Crystal record: Sb6C5Se5 (Cm)

This crystal was modelled from Sb6C5O5 (Cm; itself made from P3N5 by substitution) by replacing O by Se.

Structure relaxed by PBEsol in the program VASP.

Computing times, on virtual CPUs of a shared server
Method | k-points | One run
PBEsol (VASP) | 9×9×3 | 3.9 min on 16 CPUs
r2SCAN (VASP) | 9×9×3 | 15 min on 12 CPUs
HSEsol (VASP) | 5×5×2 | 70 min on 16 CPUs
One run is the wall time to compute the 16-atom cell from scratch, at fixed geometry with those k-points, plus any analysis of its bands, orbitals and charges, which differs between methods.

An atom moved by 2.4 Å as the cell relaxed, so its bonds may not be those that it was built with. The cell's proportions changed by 28% as it relaxed. A machine-learned potential finds that this structure, once disturbed, distorts and gains at least 8 meV per atom. The density of states is a broadened average over interpolated bands, and can be 20% or more from the value at the Fermi level itself. The formation energy's elemental references include diamond-cubic C.

Property | PBEsol
Formation energy (eV/atom) | 0.697
Volume per atom (Å³) | 21.56
Density of states within 0.4 eV of E_F (states/eV per atom) | 0.25

It has no band gap in PBEsol, and the states at the Fermi level are mainly Se p and C p. Local-orbital PBEsol in the program SIESTA has no result, as its relaxation didn't settle in 14 steps. The machine-learned potential MACE-MPA-0 has no result, as it relaxes the crystal to another structure.

In PBEsol it is unstable against its elements.

The crystal is monoclinic (Cm). Its primitive cell in fractional coordinates:
a, b, c = 3.598, 9.116, 11.214 Å; α, β, γ = 106.63°, 90°, 101.38°
C 0.2081 0.4162 0.4197
C 0.8746 0.7492 0.1288
C 0.8684 0.7368 0.8602
C 0.4487 0.8973 0.6921
C 0.1444 0.2888 0.3362
Se 0.8689 0.7379 0.4244
Se 0.5336 0.0673 0.1007
Se 0.2084 0.4169 0.9668
Se 0.1135 0.2269 0.6594
Se 0.7758 0.5516 0.7281
Sb 0.3192 0.6384 0.5623
Sb 0.7585 0.517 0.1552
Sb 0.0145 0.0289 0.2657
Sb 0.3711 0.7422 0.0048
Sb 0.511 0.0221 0.5478
Sb 0.9813 0.9626 0.8125